Relaxed structures: Y3Sc2InN6

In Y3Sc2InN6, every In atom was replaced by Al or Ga. Each began in the structure of Y3Sc2InN6, and the atoms and the lattice relaxed within its symmetry.

Y3Sc2InN6 (C2/m), relaxed in PBEsol:
{"group": "C2/m", "cell": {"a": 10.51, "b": 4.729, "c": 6.636, "beta": 108.41}, "sites": [["In", "2d", 0, 0.5, 0.5], ["N", "2a", 0, 0, 0], ["N", "2c", 0, 0, 0.5], ["N", "4i", 0.1723, 0.5, 0.3439], ["N", "4i", 0.1733, 0.5, 0.8303], ["Sc", "4i", 0.1709, 0, 0.3392], ["Y", "2b", 0, 0.5, 0], ["Y", "4i", 0.1646, 0, 0.8265]]}

Y3Sc2AlN6 (C2/m), unstable to distortion according to a learned potential, relaxed in PBEsol:
{"group": "C2/m", "cell": {"a": 10.221, "b": 4.691, "c": 6.521, "beta": 108.01}, "sites": [["Al", "2d", 0, 0.5, 0.5], ["N", "2a", 0, 0, 0], ["N", "2c", 0, 0, 0.5], ["N", "4i", 0.1594, 0.5, 0.3532], ["N", "4i", 0.1652, 0.5, 0.8118], ["Sc", "4i", 0.1675, 0, 0.3412], ["Y", "2b", 0, 0.5, 0], ["Y", "4i", 0.1665, 0, 0.8233]]}

Y3Sc2AlN6 (C2/m), unstable to distortion according to a learned potential, relaxed in r2SCAN:
{"group": "C2/m", "cell": {"a": 10.269, "b": 4.726, "c": 6.565, "beta": 107.98}, "sites": [["Al", "2d", 0, 0.5, 0.5], ["N", "2a", 0, 0, 0], ["N", "2c", 0, 0, 0.5], ["N", "4i", 0.1587, 0.5, 0.354], ["N", "4i", 0.1646, 0.5, 0.8105], ["Sc", "4i", 0.1682, 0, 0.3421], ["Y", "2b", 0, 0.5, 0], ["Y", "4i", 0.1658, 0, 0.8227]]}

Y3Sc2GaN6 (C2/m), unstable to distortion according to a learned potential, relaxed in PBEsol:
{"group": "C2/m", "cell": {"a": 10.291, "b": 4.704, "c": 6.543, "beta": 107.71}, "sites": [["Ga", "2d", 0, 0.5, 0.5], ["N", "2a", 0, 0, 0], ["N", "2c", 0, 0, 0.5], ["N", "4i", 0.1629, 0.5, 0.3507], ["N", "4i", 0.1707, 0.5, 0.8221], ["Sc", "4i", 0.1676, 0, 0.3398], ["Y", "2b", 0, 0.5, 0], ["Y", "4i", 0.1658, 0, 0.8233]]}

Y3Sc2GaN6 (C2/m), unstable to distortion according to a learned potential, relaxed in r2SCAN:
{"group": "C2/m", "cell": {"a": 10.34, "b": 4.739, "c": 6.587, "beta": 107.66}, "sites": [["Ga", "2d", 0, 0.5, 0.5], ["N", "2a", 0, 0, 0], ["N", "2c", 0, 0, 0.5], ["N", "4i", 0.1622, 0.5, 0.3515], ["N", "4i", 0.1702, 0.5, 0.8209], ["Sc", "4i", 0.1682, 0, 0.3406], ["Y", "2b", 0, 0.5, 0], ["Y", "4i", 0.1652, 0, 0.8228]]}

Y3Sc2GaN6 (C2/m), held on the lattice of Y3Sc2InN6, relaxed in HSE06:
{"group": "C2/m", "cell": {"a": 10.538, "b": 4.749, "c": 6.663, "beta": 108.42}, "sites": [["Ga", "2d", 0, 0.5, 0.5], ["N", "2a", 0, 0, 0], ["N", "2c", 0, 0, 0.5], ["N", "4i", 0.1656, 0.5, 0.3492], ["N", "4i", 0.1673, 0.5, 0.8175], ["Sc", "4i", 0.1706, 0, 0.342], ["Y", "2b", 0, 0.5, 0], ["Y", "4i", 0.163, 0, 0.8222]]}

Y3Sc2GaN6 (C2/m), held on the lattice of Y3Sc2InN6, relaxed in PBEsol:
{"group": "C2/m", "cell": {"a": 10.51, "b": 4.729, "c": 6.636, "beta": 108.41}, "sites": [["Ga", "2d", 0, 0.5, 0.5], ["N", "2a", 0, 0, 0], ["N", "2c", 0, 0, 0.5], ["N", "4i", 0.166, 0.5, 0.3487], ["N", "4i", 0.1688, 0.5, 0.8202], ["Sc", "4i", 0.1697, 0, 0.3409], ["Y", "2b", 0, 0.5, 0], ["Y", "4i", 0.1641, 0, 0.8229]]}

Y3Sc2GaN6 (C2/m), held on the lattice of Y3Sc2InN6, relaxed in r2SCAN:
{"group": "C2/m", "cell": {"a": 10.572, "b": 4.762, "c": 6.683, "beta": 108.41}, "sites": [["Ga", "2d", 0, 0.5, 0.5], ["N", "2a", 0, 0, 0], ["N", "2c", 0, 0, 0.5], ["N", "4i", 0.1656, 0.5, 0.3493], ["N", "4i", 0.1679, 0.5, 0.8183], ["Sc", "4i", 0.1706, 0, 0.3418], ["Y", "2b", 0, 0.5, 0], ["Y", "4i", 0.1632, 0, 0.8221]]}
